Monoclinic In2Ga2NAs3 from first principles

This crystal was derived from In2Ga2PAs3 (Pm; itself made from GaAs by substitution) by replacing P by N.

How was it computed?
PBEsol: plane-wave DFT (our DFT code), gave the structure
PET-OMat-S: machine-learned potential, relaxed for itself

Computing times, on virtual CPUs of a shared Intel Xeon (Granite Rapids) server
Method | k-points | One run
PBEsol (our DFT code) | 4×6×4 | 1.9 min on 1 CPU
SCAN (VASP) | 4×6×4 | not given
PET-OMat-S | n/a | under 1 s on 1 CPU
One run is the wall time to compute the 8-atom cell from scratch, at fixed geometry with those k-points, plus any analysis of its bands, orbitals and charges, which differs between methods.

What does the calculation predict?
Formation energy (eV/atom): PBEsol gives −0.066, PET-OMat-S gives −0.086
Volume per atom (Å³): PBEsol gives 21.76, PET-OMat-S gives 22.88
Bulk modulus (GPa): PBEsol gives 71, PET-OMat-S gives 61
Highest TO phonon at Γ (cm⁻¹): PBEsol gives 484, PET-OMat-S gives 453

It has no band gap in PBEsol. The tight-binding model GFN1-xTB has no result, as it failed a test of convergence.

What is known of its stability?
At 0 K, PBEsol finds no imaginary vibration at the zone centre.

Where are the atoms?
The crystal is monoclinic (Pm). Its primitive cell in JSON:
{"lattice_angstrom": [[6.529, 0.0, -0.0622], [0.0, 3.867, 0.0], [-0.0654, 0.0, 6.8947]], "species": ["N", "Ga", "Ga", "As", "As", "As", "In", "In"], "fractional": [[0.1059, 0.5, 0.8198], [0.0205, 0.0, 0.7033], [0.5165, 0.0, 0.3405], [0.6413, 0.0, 0.6684], [0.6189, 0.5, 0.1601], [0.1448, 0.0, 0.3583], [0.4394, 0.5, 0.822], [0.0166, 0.5, 0.1277]]}

In has 3 As at 2.58 to 2.63 and 1 N at 2.18 to 2.21 Å.